Relaxed structures: Ba2AgCu

One point defect at a time was put into Ba2AgCu: Ag vacancy; Ba vacancy (7-fold site); C interstitial. The perfect cell has 32 atoms. Its lattice was held, and the atoms relaxed.

Ba2AgCu (P-1), relaxed in r2SCAN:
{"group": "P-1", "cell": {"a": 4.709, "b": 6.753, "c": 9.302, "alpha": 110.17, "beta": 90.0, "gamma": 90.0}, "sites": [["Ag", "2i", 0.2502, 0.3789, 0.7199], ["Ba", "2i", 0.2499, 0.7735, 0.5726], ["Ba", "2i", 0.2501, 0.773, 0.0631], ["Cu", "2i", 0.2505, 0.3978, 0.2237]]}

Ba2AgCu (P-1), relaxed in PBEsol:
{"group": "P-1", "cell": {"a": 4.628, "b": 6.576, "c": 9.106, "alpha": 69.72, "beta": 90.0, "gamma": 90.0}, "sites": [["Ag", "2i", 0.2502, 0.3767, 0.2805], ["Ba", "2i", 0.2498, 0.7753, 0.4269], ["Ba", "2i", 0.2501, 0.7759, 0.9361], ["Cu", "2i", 0.2504, 0.3959, 0.7773]]}

A neutral Ag vacancy in Ba2AgCu (P-1), 32-atom cell, relaxed in r2SCAN:
31
Lattice="3.2296 -4.709 -8.7232 -3.523 4.709 -8.7409 6.7526 9.4179 0.0177" pbc="T T T"
Cu 1.486 0.985 -15.586
Ba -0.057 3.533 -13.819
Ba 6.598 8.212 -13.698
Ba 3.067 1.145 -12.471
Ba 3.044 5.909 -12.474
Ag -0.05 1.177 -11.201
Ag -0.077 5.887 -11.183
Ag 6.727 5.892 -11.155
Cu 1.289 -1.166 -10.677
Cu 1.264 3.542 -10.746
Cu 1.256 8.228 -10.635
Ba -1.788 3.494 -9.308
Ba 4.961 3.57 -9.309
Ba 4.988 -1.169 -9.173
Ba 4.967 8.235 -9.246
Ba 1.524 1.194 -8.19
Ba 1.446 5.863 -8.18
Ba 8.285 5.875 -8.147
Ba 1.443 10.612 -8.147
Cu 5.002 1.377 -6.838
Cu 5.22 5.904 -6.745
Cu 5.22 10.579 -6.747
Ag -0.243 3.507 -6.283
Ag 6.51 3.556 -6.265
Ag 6.588 8.242 -6.266
Ba 3.365 3.561 -4.969
Ba 3.486 8.236 -4.96
Ba -0.094 1.176 -3.704
Ba 6.632 5.89 -3.685
Ag 3.461 5.881 -2.415
Cu 4.81 8.225 -1.914

A neutral Ag vacancy in Ba2AgCu (P-1), 32-atom cell, relaxed in PBEsol:
31
Lattice="3.1621 -4.628 -8.5393 -3.4138 4.628 -8.5434 6.5759 9.2559 0.0042" pbc="T T T"
Cu 1.493 1.004 -15.245
Ba -0.048 3.476 -13.514
Ba 6.449 8.078 -13.421
Ba 3.024 1.132 -12.198
Ba 3.006 5.799 -12.198
Ag -0.038 1.161 -10.961
Ag -0.064 5.787 -10.94
Ag 6.554 5.787 -10.931
Cu 1.263 3.483 -10.498
Cu 1.288 -1.145 -10.445
Cu 1.256 8.086 -10.407
Ba -1.737 3.442 -9.1
Ba 4.839 3.503 -9.106
Ba 4.842 8.093 -9.074
Ba 4.852 -1.148 -9.004
Ba 1.508 1.172 -8.007
Ba 1.45 5.766 -7.999
Ba 8.091 5.777 -7.977
Ba 1.446 10.42 -7.967
Cu 4.899 1.319 -6.693
Cu 5.073 5.802 -6.619
Cu 5.072 10.397 -6.623
Ag -0.205 3.452 -6.141
Ag 6.373 3.489 -6.133
Ag 6.432 8.101 -6.142
Ba 3.28 3.494 -4.875
Ba 3.386 8.092 -4.863
Ba -0.082 1.154 -3.625
Ba 6.472 5.79 -3.618
Ag 3.357 5.779 -2.372
Cu 4.69 8.082 -1.874

A neutral Ba vacancy (7-fold site) in Ba2AgCu (P-1), 32-atom cell, relaxed in r2SCAN:
31
Lattice="3.2296 -4.709 -8.7232 -3.523 4.709 -8.7409 6.7526 9.4179 0.0177" pbc="T T T"
Cu 1.674 1.12 -15.631
Ag 2.801 3.539 -15.148
Ba 6.606 8.183 -13.658
Ba 2.858 5.762 -12.563
Ba 2.876 1.317 -12.538
Ag -0.101 5.859 -11.108
Ag 6.86 5.88 -11.1
Ag -0.05 1.145 -11.03
Cu 1.292 8.23 -10.729
Cu 1.366 -1.174 -10.64
Cu 1.229 3.506 -10.522
Ba 4.957 -1.121 -9.418
Ba 5.007 3.575 -9.3
Ba 4.97 8.175 -9.347
Ba -1.808 3.486 -9.239
Ba 1.449 5.884 -8.162
Ba 1.492 10.578 -8.169
Ba 1.574 1.116 -8.051
Ba 8.379 5.99 -8.02
Cu 5.217 1.259 -6.912
Cu 5.189 5.868 -6.761
Cu 5.166 10.606 -6.743
Ag -0.241 3.52 -6.251
Ag 6.55 3.548 -6.265
Ag 6.31 8.238 -6.339
Ba 3.385 3.587 -4.976
Ba 3.333 8.257 -4.937
Ba -0.021 1.103 -3.753
Ba 6.715 5.943 -3.744
Ag 3.56 5.924 -2.45
Cu 4.909 8.252 -1.901

A neutral Ba vacancy (7-fold site) in Ba2AgCu (P-1), 32-atom cell, relaxed in PBEsol:
31
Lattice="3.1621 -4.628 -8.5393 -3.4138 4.628 -8.5434 6.5759 9.2559 0.0042" pbc="T T T"
Cu 1.66 1.102 -15.291
Ag 2.766 3.478 -14.802
Ba 6.455 8.069 -13.385
Ba 2.879 1.28 -12.254
Ba 2.873 5.677 -12.273
Ag -0.064 5.747 -10.877
Ag 6.646 5.784 -10.892
Ag -0.03 1.143 -10.805
Cu 1.29 8.085 -10.493
Cu 1.347 -1.152 -10.42
Cu 1.247 3.448 -10.286
Ba 4.836 -1.124 -9.224
Ba 4.833 8.058 -9.158
Ba 4.861 3.502 -9.107
Ba -1.756 3.438 -9.04
Ba 1.456 5.787 -7.973
Ba 1.473 10.395 -7.988
Ba 1.561 1.089 -7.875
Ba 8.162 5.881 -7.874
Cu 5.085 1.229 -6.762
Cu 5.047 5.761 -6.63
Cu 5.035 10.433 -6.619
Ag 6.178 8.097 -6.21
Ag -0.2 3.461 -6.109
Ag 6.403 3.485 -6.132
Ba 3.301 3.501 -4.875
Ba 3.242 8.117 -4.851
Ba -0.022 1.078 -3.667
Ba 6.545 5.849 -3.67
Ag 3.437 5.815 -2.412
Cu 4.765 8.111 -1.864

A neutral C interstitial in Ba2AgCu (P-1), 32-atom cell, relaxed in r2SCAN:
33
Lattice="3.2296 -4.709 -8.7232 -3.523 4.709 -8.7409 6.7526 9.4179 0.0177" pbc="T T T"
C 0.344 1.184 -15.972
Cu 2.043 1.166 -15.273
Ag 3.144 3.545 -14.858
Ba -0.151 3.346 -13.888
Ba 6.571 8.445 -13.898
Ba 3.04 5.912 -12.398
Ba 3.078 1.148 -12.202
Ag -0.109 5.846 -11.168
Ag 6.574 5.928 -11.216
Ag -0.183 1.235 -11.117
Cu 1.085 -1.137 -10.715
Cu 1.177 3.535 -10.642
Cu 1.18 8.209 -10.641
Ba 4.881 8.28 -9.254
Ba 4.905 3.529 -9.215
Ba -1.945 3.721 -9.06
Ba 4.825 -1.39 -9.029
Ba 1.585 5.862 -8.182
Ba 8.124 5.904 -8.15
Ba 1.381 10.578 -8.16
Ba 1.392 1.19 -8.149
Cu 5.207 1.15 -6.673
Cu 5.047 5.891 -6.694
Cu 5.189 10.625 -6.693
Ag 6.39 3.54 -6.207
Ag 6.372 8.245 -6.226
Ag -0.086 3.5 -6.14
Ba 3.261 8.224 -4.967
Ba 3.285 3.52 -4.929
Ba -0.231 1.146 -3.686
Ba 6.483 5.922 -3.613
Ag 3.341 5.839 -2.366
Cu 4.632 8.227 -1.957

A neutral C interstitial in Ba2AgCu (P-1), 32-atom cell, relaxed in PBEsol:
33
Lattice="3.1621 -4.628 -8.5393 -3.4138 4.628 -8.5434 6.5759 9.2559 0.0042" pbc="T T T"
C 0.349 1.17 -15.632
Cu 2.049 1.143 -14.937
Ag 3.102 3.501 -14.541
Ba -0.134 3.289 -13.588
Ba 6.414 8.302 -13.601
Ba 2.994 5.814 -12.131
Ba 3.033 1.129 -11.939
Ag 6.399 5.826 -11.003
Ag -0.174 1.219 -10.872
Ag -0.095 5.744 -10.928
Cu 1.085 -1.118 -10.483
Cu 1.192 3.472 -10.404
Cu 1.188 8.07 -10.398
Ba 4.746 8.137 -9.066
Ba 4.77 3.47 -9.039
Ba 4.71 -1.36 -8.855
Ba -1.882 3.655 -8.866
Ba 1.393 1.155 -7.966
Ba 1.583 5.76 -7.999
Ba 7.888 5.806 -8.005
Ba 1.391 10.41 -7.97
Cu 5.067 1.13 -6.553
Cu 4.906 5.789 -6.568
Cu 5.049 10.442 -6.559
Ag 6.248 3.481 -6.085
Ag 6.232 8.102 -6.094
Ag -0.059 3.419 -5.999
Ba 3.184 8.08 -4.861
Ba 3.208 3.454 -4.832
Ba -0.204 1.122 -3.587
Ba 6.333 5.817 -3.546
Ag 3.25 5.734 -2.315
Cu 4.522 8.088 -1.917
